Relaxed structures: TaPt6Ga

In TaPt6Ga, every Ga atom was replaced by Ge, Sn or Pb. Each began in the structure of TaPt6Ga, and the atoms and the lattice relaxed within its symmetry.

TaPt6Ga (P4/mmm), relaxed in PBEsol (our DFT code):
{"group": "P4/mmm", "cell": {"a": 3.93, "c": 7.828}, "sites": [["Ga", "1b", 0, 0, 0.5], ["Pt", "1c", 0.5, 0.5, 0], ["Pt", "1d", 0.5, 0.5, 0.5], ["Pt", "4i", 0, 0.5, 0.246], ["Ta", "1a", 0, 0, 0]]}

TaPt6Ga (P4/mmm), relaxed in optB88-vdW (VASP):
{"group": "P4/mmm", "cell": {"a": 3.988, "c": 7.938}, "sites": [["Ga", "1b", 0, 0, 0.5], ["Pt", "1c", 0.5, 0.5, 0], ["Pt", "1d", 0.5, 0.5, 0.5], ["Pt", "4i", 0, 0.5, 0.2449], ["Ta", "1a", 0, 0, 0]]}

TaPt6Ga (P4/mmm), relaxed in TM (VASP):
{"group": "P4/mmm", "cell": {"a": 3.933, "c": 7.828}, "sites": [["Ga", "1b", 0, 0, 0.5], ["Pt", "1c", 0.5, 0.5, 0], ["Pt", "1d", 0.5, 0.5, 0.5], ["Pt", "4i", 0, 0.5, 0.2467], ["Ta", "1a", 0, 0, 0]]}

TaPt6Ga (P4/mmm), relaxed in HSE06 (our DFT code):
{"group": "P4/mmm", "cell": {"a": 3.943, "c": 7.84}, "sites": [["Ga", "1b", 0, 0, 0.5], ["Pt", "1c", 0.5, 0.5, 0], ["Pt", "1d", 0.5, 0.5, 0.5], ["Pt", "4i", 0, 0.5, 0.2452], ["Ta", "1a", 0, 0, 0]]}

TaPt6Ge (P4/mmm), relaxed in PBEsol (our DFT code):
{"group": "P4/mmm", "cell": {"a": 3.933, "c": 7.901}, "sites": [["Ge", "1b", 0, 0, 0.5], ["Pt", "1c", 0.5, 0.5, 0], ["Pt", "1d", 0.5, 0.5, 0.5], ["Pt", "4i", 0, 0.5, 0.2441], ["Ta", "1a", 0, 0, 0]]}

TaPt6Ge (P4/mmm), relaxed in optB88-vdW (VASP):
{"group": "P4/mmm", "cell": {"a": 3.993, "c": 8.026}, "sites": [["Ge", "1b", 0, 0, 0.5], ["Pt", "1c", 0.5, 0.5, 0], ["Pt", "1d", 0.5, 0.5, 0.5], ["Pt", "4i", 0, 0.5, 0.2419], ["Ta", "1a", 0, 0, 0]]}

TaPt6Ge (P4/mmm), relaxed in TM (VASP):
{"group": "P4/mmm", "cell": {"a": 3.932, "c": 7.888}, "sites": [["Ge", "1b", 0, 0, 0.5], ["Pt", "1c", 0.5, 0.5, 0], ["Pt", "1d", 0.5, 0.5, 0.5], ["Pt", "4i", 0, 0.5, 0.2453], ["Ta", "1a", 0, 0, 0]]}

TaPt6Ge (P4/mmm), relaxed in HSE06 (our DFT code):
{"group": "P4/mmm", "cell": {"a": 3.942, "c": 7.909}, "sites": [["Ge", "1b", 0, 0, 0.5], ["Pt", "1c", 0.5, 0.5, 0], ["Pt", "1d", 0.5, 0.5, 0.5], ["Pt", "4i", 0, 0.5, 0.2437], ["Ta", "1a", 0, 0, 0]]}

TaPt6Sn (P4/mmm), relaxed in PBEsol (our DFT code):
{"group": "P4/mmm", "cell": {"a": 3.973, "c": 8.006}, "sites": [["Pt", "1c", 0.5, 0.5, 0], ["Pt", "1d", 0.5, 0.5, 0.5], ["Pt", "4i", 0, 0.5, 0.2376], ["Sn", "1b", 0, 0, 0.5], ["Ta", "1a", 0, 0, 0]]}

TaPt6Sn (P4/mmm), relaxed in optB88-vdW (VASP):
{"group": "P4/mmm", "cell": {"a": 4.03, "c": 8.134}, "sites": [["Pt", "1c", 0.5, 0.5, 0], ["Pt", "1d", 0.5, 0.5, 0.5], ["Pt", "4i", 0, 0.5, 0.2358], ["Sn", "1b", 0, 0, 0.5], ["Ta", "1a", 0, 0, 0]]}

TaPt6Sn (P4/mmm), relaxed in TM (VASP):
{"group": "P4/mmm", "cell": {"a": 3.977, "c": 7.997}, "sites": [["Pt", "1c", 0.5, 0.5, 0], ["Pt", "1d", 0.5, 0.5, 0.5], ["Pt", "4i", 0, 0.5, 0.2386], ["Sn", "1b", 0, 0, 0.5], ["Ta", "1a", 0, 0, 0]]}

TaPt6Sn (P4/mmm), relaxed in HSE06 (our DFT code):
{"group": "P4/mmm", "cell": {"a": 3.983, "c": 8.018}, "sites": [["Pt", "1c", 0.5, 0.5, 0], ["Pt", "1d", 0.5, 0.5, 0.5], ["Pt", "4i", 0, 0.5, 0.2373], ["Sn", "1b", 0, 0, 0.5], ["Ta", "1a", 0, 0, 0]]}

TaPt6Pb (P4/mmm), relaxed in PBEsol (our DFT code):
{"group": "P4/mmm", "cell": {"a": 3.999, "c": 8.11}, "sites": [["Pb", "1b", 0, 0, 0.5], ["Pt", "1c", 0.5, 0.5, 0], ["Pt", "1d", 0.5, 0.5, 0.5], ["Pt", "4i", 0, 0.5, 0.2312], ["Ta", "1a", 0, 0, 0]]}

TaPt6Pb (P4/mmm), relaxed in optB88-vdW (VASP):
{"group": "P4/mmm", "cell": {"a": 4.059, "c": 8.258}, "sites": [["Pb", "1b", 0, 0, 0.5], ["Pt", "1c", 0.5, 0.5, 0], ["Pt", "1d", 0.5, 0.5, 0.5], ["Pt", "4i", 0, 0.5, 0.2288], ["Ta", "1a", 0, 0, 0]]}

TaPt6Pb (P4/mmm), relaxed in TM (VASP):
{"group": "P4/mmm", "cell": {"a": 4.004, "c": 8.095}, "sites": [["Pb", "1b", 0, 0, 0.5], ["Pt", "1c", 0.5, 0.5, 0], ["Pt", "1d", 0.5, 0.5, 0.5], ["Pt", "4i", 0, 0.5, 0.2324], ["Ta", "1a", 0, 0, 0]]}

TaPt6Pb (P4/mmm), relaxed in HSE06 (our DFT code):
{"group": "P4/mmm", "cell": {"a": 4.01, "c": 8.12}, "sites": [["Pb", "1b", 0, 0, 0.5], ["Pt", "1c", 0.5, 0.5, 0], ["Pt", "1d", 0.5, 0.5, 0.5], ["Pt", "4i", 0, 0.5, 0.2309], ["Ta", "1a", 0, 0, 0]]}

TaPt6Sn (P4/mmm), held on the lattice of TaPt6Ga, relaxed in r2SCAN (our DFT code):
{"group": "P4/mmm", "cell": {"a": 3.95, "c": 7.858}, "sites": [["Pt", "1c", 0.5, 0.5, 0], ["Pt", "1d", 0.5, 0.5, 0.5], ["Pt", "4i", 0, 0.5, 0.2397], ["Sn", "1b", 0, 0, 0.5], ["Ta", "1a", 0, 0, 0]]}

TaPt6Sn (P4/mmm), held on the lattice of TaPt6Ga, relaxed in PBEsol (our DFT code):
{"group": "P4/mmm", "cell": {"a": 3.93, "c": 7.828}, "sites": [["Pt", "1c", 0.5, 0.5, 0], ["Pt", "1d", 0.5, 0.5, 0.5], ["Pt", "4i", 0, 0.5, 0.24], ["Sn", "1b", 0, 0, 0.5], ["Ta", "1a", 0, 0, 0]]}

TaPt6Sn (P4/mmm), held on the lattice of TaPt6Ga, relaxed in optB88-vdW (VASP):
{"group": "P4/mmm", "cell": {"a": 3.988, "c": 7.938}, "sites": [["Pt", "1c", 0.5, 0.5, 0], ["Pt", "1d", 0.5, 0.5, 0.5], ["Pt", "4i", 0, 0.5, 0.2388], ["Sn", "1b", 0, 0, 0.5], ["Ta", "1a", 0, 0, 0]]}

TaPt6Sn (P4/mmm), held on the lattice of TaPt6Ga, relaxed in TM (VASP):
{"group": "P4/mmm", "cell": {"a": 3.933, "c": 7.828}, "sites": [["Pt", "1c", 0.5, 0.5, 0], ["Pt", "1d", 0.5, 0.5, 0.5], ["Pt", "4i", 0, 0.5, 0.2408], ["Sn", "1b", 0, 0, 0.5], ["Ta", "1a", 0, 0, 0]]}

TaPt6Sn (P4/mmm), held on the lattice of TaPt6Ga, relaxed in HSE06 (our DFT code):
{"group": "P4/mmm", "cell": {"a": 3.943, "c": 7.84}, "sites": [["Pt", "1c", 0.5, 0.5, 0], ["Pt", "1d", 0.5, 0.5, 0.5], ["Pt", "4i", 0, 0.5, 0.2397], ["Sn", "1b", 0, 0, 0.5], ["Ta", "1a", 0, 0, 0]]}
